Relaxed structures: OsRhAl2

Films of OsRhAl2 with (110) faces were cut to different thicknesses. Each has the bulk's composition, and bare surfaces. The in-plane lattice was held at the bulk's, and all atoms relaxed.

The (110) surface of OsRhAl2 (Fm-3m), 4.2 Å film, relaxed in PBEsol:
8
Lattice="4.2162 0 0 0 5.9626 0 0 0 15.1122" pbc="T T F"
Al 0 1.452 6.46
Rh 2.108 2.981 6.505
Al 0 4.511 6.46
Os 2.108 0 6.605
Os 0 2.981 8.507
Rh 0 0 8.608
Al 2.108 1.53 8.652
Al 2.108 4.433 8.652

The (110) surface of OsRhAl2 (Fm-3m), 8.4 Å film, relaxed in PBEsol:
16
Lattice="4.2162 0 0 0 5.9626 0 0 0 19.3367" pbc="T T F"
Al 0 1.468 6.484
Al 0 4.494 6.484
Os 2.108 0 6.559
Rh 2.108 2.981 6.557
Al 2.108 1.477 8.606
Os 0 2.981 8.615
Al 2.108 4.486 8.606
Rh 0 0 8.666
Os 2.108 0 10.722
Al 0 1.505 10.731
Rh 2.108 2.981 10.671
Al 0 4.458 10.731
Rh 0 0 12.78
Os 0 2.981 12.777
Al 2.108 1.513 12.852
Al 2.108 4.449 12.852

The (110) surface of OsRhAl2 (Fm-3m), 12.7 Å film, relaxed in PBEsol:
24
Lattice="4.2162 0 0 0 5.9626 0 0 0 23.5612" pbc="T T F"
Al 0 1.472 6.494
Al 0 4.49 6.494
Os 2.108 0 6.553
Rh 2.108 2.981 6.555
Al 2.108 1.484 8.614
Os 0 2.981 8.618
Al 2.108 4.479 8.614
Rh 0 0 8.664
Os 2.108 0 10.726
Al 0 1.499 10.728
Rh 2.108 2.981 10.727
Al 0 4.464 10.728
Rh 0 0 12.834
Al 2.108 1.483 12.833
Os 0 2.981 12.835
Al 2.108 4.48 12.833
Os 2.108 0 14.943
Al 0 1.497 14.948
Rh 2.108 2.981 14.897
Al 0 4.465 14.948
Rh 0 0 17.006
Os 0 2.981 17.009
Al 2.108 1.509 17.068
Al 2.108 4.454 17.068

The (110) surface of OsRhAl2 (Fm-3m), 16.9 Å film, relaxed in PBEsol:
32
Lattice="4.2162 0 0 0 5.9626 0 0 0 27.7857" pbc="T T F"
Al 0 1.468 6.488
Al 0 4.495 6.488
Os 2.108 0 6.567
Rh 2.108 2.981 6.565
Al 2.108 1.483 8.619
Os 0 2.981 8.617
Al 2.108 4.479 8.619
Rh 0 0 8.665
Os 2.108 0 10.731
Al 0 1.499 10.731
Rh 2.108 2.981 10.721
Al 0 4.464 10.731
Rh 0 0 12.835
Al 2.108 1.494 12.839
Os 0 2.981 12.839
Al 2.108 4.468 12.839
Os 2.108 0 14.946
Al 0 1.487 14.946
Al 0 4.475 14.946
Rh 2.108 2.981 14.95
Rh 0 0 17.065
Al 2.108 1.483 17.054
Os 0 2.981 17.055
Al 2.108 4.48 17.054
Rh 2.108 2.981 19.121
Os 2.108 0 19.169
Al 0 1.498 19.166
Al 0 4.465 19.166
Rh 0 0 21.22
Os 0 2.981 21.218
Al 2.108 1.513 21.298
Al 2.108 4.449 21.298
